Crystal record: In3AlGa2N3Sb3 (P31m)

In3AlGa2N3Sb3 was built from InGaAsSb (Cm; itself made from InSb by substitution) by replacing 33.3% of the Ga by Al in an ordered pattern, then replacing As by N.

The geometry is from r2SCAN (VASP, 520 eV cutoff) under symmetry constraints. Values from PBEsol (VASP) and the machine-learned potential PET-MAD-S 1.6 follow a separate relaxation.

Computing times, on virtual CPUs of a shared Intel Xeon server
Method | k-points | One run
r2SCAN (VASP) | 5×5×5 | 4.3 min on 2 CPUs
PBEsol (VASP) | 5×5×5 | 3.4 min on 1 CPU
TASK (VASP) | 5×5×5 | 18 min on 2 CPUs
HSE06 (VASP) | 3×3×3 | 7 min on 16 CPUs
PET-MAD-S 1.6 | n/a | under 1 s on 1 CPU
One run is the wall time to compute the 12-atom cell from scratch, at fixed geometry with those k-points, plus any analysis of its bands, orbitals and charges, which differs between methods.

r2SCAN: This metal's shear constants change too much with the k-mesh or smearing to give. The density of states is a broadened average over interpolated bands, and can be 20% or more from the value at the Fermi level itself.

The crystal is trigonal (P31m). Its primitive cell in extended XYZ format, in Å:
12
Lattice="0 0 -6.581 3.3778 -5.8504 0 -3.3778 -5.8504 0" pbc="T T T"
Al -1.126 -5.85 -0.442
Ga 2.252 -3.9 -0.338
Ga -1.126 -1.95 -0.338
N -1.126 -5.85 -2.289
N 2.252 -3.9 -2.284
N -1.126 -1.95 -2.284
In 1.139 -5.85 -2.83
In 1.12 -9.74 -2.83
In 1.12 -1.961 -2.83
Sb 1.098 -5.85 -5.699
Sb -2.238 -3.925 -5.699
Sb -2.238 -7.776 -5.699

At 0 K, PBEsol finds no imaginary vibration at the zone centre.

Property | r2SCAN | PBEsol | PET-MAD-S 1.6
Formation energy (eV/atom) | −0.017 | 0.062 | −0.021
Volume per atom (Å³) | 21.67 | 21.38 | 21.65
Bulk modulus (GPa) | 74 | 71 | 70
Density of states within 0.4 eV of E_F (states/eV per atom) | 0.17 | 0.22 | n/a
Highest phonon at Γ (cm⁻¹) | n/a | 682 | 691

It has no band gap in r2SCAN.